Relaxed structures: Ga2AlNAs2

Films of Ga2AlNAs2 with (100) faces were cut to different thicknesses. Each has the bulk's composition, and bare surfaces. Indices refer to the conventional cell of the ordered crystal (Imm2). On the tetragonal axes of the simpler crystal in which Al and Ga aren't told apart, (100) is of the type {100}. The in-plane lattice was held at the bulk's, and all atoms relaxed.

The (100) surface of Ga2AlNAs2 (Imm2), 3.7 Å film, relaxed in PBEsol (Quantum ESPRESSO):
12
Lattice="3.7808 0 0 0 15.4031 0 0 0 14.8519" pbc="T T F"
As 0 9.28 5.244
Al 1.89 7.967 5.877
As 0 3.078 6.077
Ga 0 5.463 6.316
N 1.89 6.216 6.299
Ga 0 10.354 7.378
Ga 1.89 2.653 7.474
Ga 1.89 13.165 8.536
N 0 13.918 8.553
As 1.89 10.779 8.775
Al 0 0.265 8.975
As 1.89 1.578 9.608

The (100) surface of Ga2AlNAs2 (Imm2), 5.6 Å film, relaxed in PBEsol (Quantum ESPRESSO):
18
Lattice="3.7808 0 0 0 15.4031 0 0 0 16.7039" pbc="T T F"
As 0 4.273 6.067
As 0 8.687 6.093
Ga 1.89 2.978 6.75
Ga 1.89 13.318 6.782
N 0 14.008 6.752
Al 1.89 7.426 6.873
As 1.89 1.145 8.352
Ga 0 5.266 8.352
N 1.89 6.299 8.352
Ga 0 9.747 8.352
As 1.89 11.361 8.352
Al 0 14.983 8.352
Al 1.89 7.426 9.831
Ga 1.89 13.318 9.922
Ga 1.89 2.978 9.953
N 0 14.008 9.952
As 0 4.273 10.637
As 0 8.687 10.611

The (100) surface of Ga2AlNAs2 (Imm2), 7.4 Å film, relaxed in PBEsol (Quantum ESPRESSO):
24
Lattice="3.7808 0 0 0 15.4031 0 0 0 18.5558" pbc="T T F"
As 0 8.346 6.108
As 0 4.392 6.326
Ga 1.89 13.53 6.554
N 0 14.154 6.606
Ga 1.89 3.069 6.951
Al 1.89 7.351 7.219
Ga 0 9.984 7.915
As 1.89 11.494 7.908
Al 0 15.054 8.223
As 1.89 1.175 8.402
Ga 0 5.269 8.65
N 1.89 6.301 8.749
N 0 14.002 9.807
Ga 1.89 12.971 9.906
As 0 8.877 10.154
Al 1.89 7.353 10.333
Ga 1.89 2.282 10.641
As 0 3.793 10.647
Al 0 15.052 11.337
Ga 0 10.771 11.605
N 1.89 6.452 11.95
Ga 0 5.828 12.002
As 1.89 12.094 12.23
As 1.89 0.645 12.448
